Relaxed structures: BaZn2As2

In BaZn2As2, one As atom in 10 was replaced by P or Te. All runs used one cell of 25 atoms, in which the atoms and the lattice relaxed.

BaZn2As2 (I4/mmm), relaxed in r2SCAN (VASP):
{"group": "I4/mmm", "cell": {"a": 4.114, "c": 13.636}, "sites": [["As", "4e", 0, 0, 0.3619], ["Ba", "2a", 0, 0, 0], ["Zn", "4d", 0, 0.5, 0.25]]}

P substituting for As in BaZn2As2 (I4/mmm), 1 in 10, relaxed in r2SCAN (VASP):
{"group": "I4", "cell": {"a": 9.174, "c": 13.603}, "sites": [["As", "2a", 0, 0, 0.3627], ["As", "8c", 0.0994, 0.299, 0.8616], ["As", "8c", 0.101, 0.2999, 0.138], ["Ba", "2a", 0, 0, 0.9998], ["Ba", "8c", 0.0989, 0.2986, 0.5008], ["P", "2a", 0, 0, 0.6421], ["Zn", "4b", 0, 0.5, 0.2506], ["Zn", "8c", 0.0984, 0.8036, 0.7475], ["Zn", "8c", 0.1001, 0.7994, 0.2508]]}

P substituting for As in BaZn2As2 (I4/mmm), 1 in 10, relaxed in PBEsol (VASP):
{"group": "I4", "cell": {"a": 9.098, "c": 13.3}, "sites": [["As", "2a", 0, 0, 0.366], ["As", "8c", 0.0994, 0.2987, 0.8648], ["As", "8c", 0.1007, 0.2998, 0.1346], ["Ba", "2a", 0, 0, 0.9999], ["Ba", "8c", 0.0986, 0.2982, 0.5011], ["P", "2a", 0, 0, 0.6385], ["Zn", "4b", 0, 0.5, 0.2507], ["Zn", "8c", 0.0983, 0.8037, 0.7472], ["Zn", "8c", 0.1002, 0.7996, 0.2508]]}

Te substituting for As in BaZn2As2 (I4/mmm), 1 in 10, relaxed in r2SCAN (VASP):
{"group": "I4", "cell": {"a": 9.321, "c": 13.596}, "sites": [["As", "2a", 0, 0, 0.3608], ["As", "8c", 0.1005, 0.3037, 0.8607], ["As", "8c", 0.1008, 0.2986, 0.1367], ["Ba", "2a", 0, 0, 0.9973], ["Ba", "8c", 0.1012, 0.3045, 0.497], ["Te", "2a", 0, 0, 0.6408], ["Zn", "4b", 0, 0.5, 0.2447], ["Zn", "8c", 0.0957, 0.8014, 0.2478], ["Zn", "8c", 0.1106, 0.7813, 0.7606]]}

Te substituting for As in BaZn2As2 (I4/mmm), 1 in 10, relaxed in PBEsol (VASP):
{"group": "I4", "cell": {"a": 9.222, "c": 13.341}, "sites": [["As", "2a", 0, 0, 0.3643], ["As", "8c", 0.1006, 0.3041, 0.8644], ["As", "8c", 0.1013, 0.2987, 0.133], ["Ba", "2a", 0, 0, 0.9974], ["Ba", "8c", 0.1013, 0.3042, 0.497], ["Te", "2a", 0, 0, 0.6386], ["Zn", "4b", 0, 0.5, 0.2448], ["Zn", "8c", 0.0955, 0.8011, 0.2477], ["Zn", "8c", 0.1102, 0.782, 0.7605]]}
